NbIr2Ga (I4/mmm)

NbIr2Ga was derived from TiIr2Ga (I4/mmm) by replacing Ti by Nb.

r2SCAN: meta-GGA DFT (our DFT code), gave the structure
HSE06: hybrid DFT (our DFT code), relaxed for itself
PBEsol: plane-wave DFT (our DFT code), relaxed for itself
MACE-MPA-0: machine-learned potential, relaxed for itself

Computing times, on virtual CPUs of a shared Intel Xeon server
Method | k-points | One run
r2SCAN (our DFT code) | 13×13×13 | 1.9 min on 1 CPU
PBEsol (our DFT code) | 13×13×13 | 65 s on 1 CPU
MS1 (VASP) | 13×13×13 | not given
LAK (VASP) | 13×13×13 | not given
HSE06 (our DFT code) | 11×11×11 | 56 s on 8 CPUs
MACE-MPA-0 | n/a | 1 s on 1 CPU
PBEsol+DMFT (w2dynamics) | 16×16×16 | not given
One run is the wall time to compute the 4-atom cell from scratch, at fixed geometry with those k-points, plus any analysis of its bands, orbitals and charges, which differs between methods. DMFT's k-points and times are for primitive cells, which can have fewer atoms, and one run covers its bands and all the iterations of its loop.

The Fermi velocity is from interpolated bands, which at times puts it 10 to 20% too low. HSE06 tends to make a metal's bands too wide and its moments too large, so a GGA is often nearer to measurement. The density of states is a broadened average over interpolated bands, and can be 20% or more from the value at the Fermi level itself.

Property | Method and value
Formation energy (eV/atom) | r2SCAN gives −0.614, HSE06 gives −0.747, PBEsol gives −0.542, MACE-MPA-0 gives −0.550
Volume per atom (Å³) | r2SCAN gives 15.02, HSE06 gives 14.88, PBEsol gives 14.81, MACE-MPA-0 gives 15.24
Bulk modulus (GPa) | PBEsol gives 269, MACE-MPA-0 gives 246
Density of states at E_F (states/eV per atom) | r2SCAN gives 0.27, HSE06 gives 0.12, PBEsol gives 0.35
Shear modulus (GPa) | PBEsol gives 81, MACE-MPA-0 gives 98
Debye temperature from elasticity (K) | PBEsol gives 315, MACE-MPA-0 gives 344
Highest phonon at Γ (cm⁻¹) | r2SCAN gives 231, HSE06 gives 238, PBEsol gives 230, MACE-MPA-0 gives 209
Mean Fermi velocity (10⁵ m/s) | r2SCAN gives 4.2, PBEsol gives 3.9

It has no band gap in r2SCAN, and the states at the Fermi level are mainly Nb d and Ir d. It has none in HSE06 either. Dynamical mean-field theory (PBEsol+DMFT in w2dynamics; U = 3 eV and J = 0.48 eV on Nb d) describes the paramagnet at 600 K. Such results depend on U and J. The paramagnet is a Fermi liquid. It has a mass enhancement of 1.0 and no large unscreened d moment.

At 0 K, r2SCAN finds no imaginary vibration at the zone centre.

The crystal is tetragonal (I4/mmm). Its primitive cell in extended XYZ format, in Å:
4
Lattice="-2.0089 2.0089 3.7212 2.0089 -2.0089 3.7212 2.0089 2.0089 -3.7212" pbc="T T T"
Nb 0 0 0
Ga 0 0 3.721
Ir 0 2.009 1.861
Ir 2.009 0 1.861